Computed properties of AlInSe2Te (R3m)

This crystal was derived from SbGaSe2Te (R3m; itself made from Sb2Se2Te by substitution) by replacing Ga by In, then replacing Sb by Al.

We optimised the atoms and lattice with plane-wave PBE+D3(BJ) in VASP, keeping the symmetry.

Computing times, on virtual CPUs of a shared server
Method | k-points | One run
PBE+D3(BJ) (VASP) | 10×10×10 | 1.8 min on 1 CPU
One run is the wall time to compute the 5-atom cell from scratch, at fixed geometry with those k-points, plus any analysis of its bands, orbitals and charges, which differs between methods.

The density of states is a broadened average over interpolated bands, and can be 20% or more from the value at the Fermi level itself.

The crystal is trigonal (R3m). Its primitive cell in POSCAR format:
AlInSe2Te
1.0
1.9172 3.3206 0
-1.9172 3.3206 0
0 -2.2137 9.6409
In Se Al Te
1 2 1 1
Direct
0.6032 0.6032 0.8096
0.0013 0.0013 0.0038
0.7666 0.7666 0.2999
0.3922 0.3922 0.1765
0.2076 0.2076 0.6229

Method | Formation energy (eV/atom) | Volume per atom (Å³) | Density of states at E_F (states/eV per atom)
PBE+D3(BJ) | −0.480 | 24.55 | 0.26

It has no band gap in PBE+D3(BJ).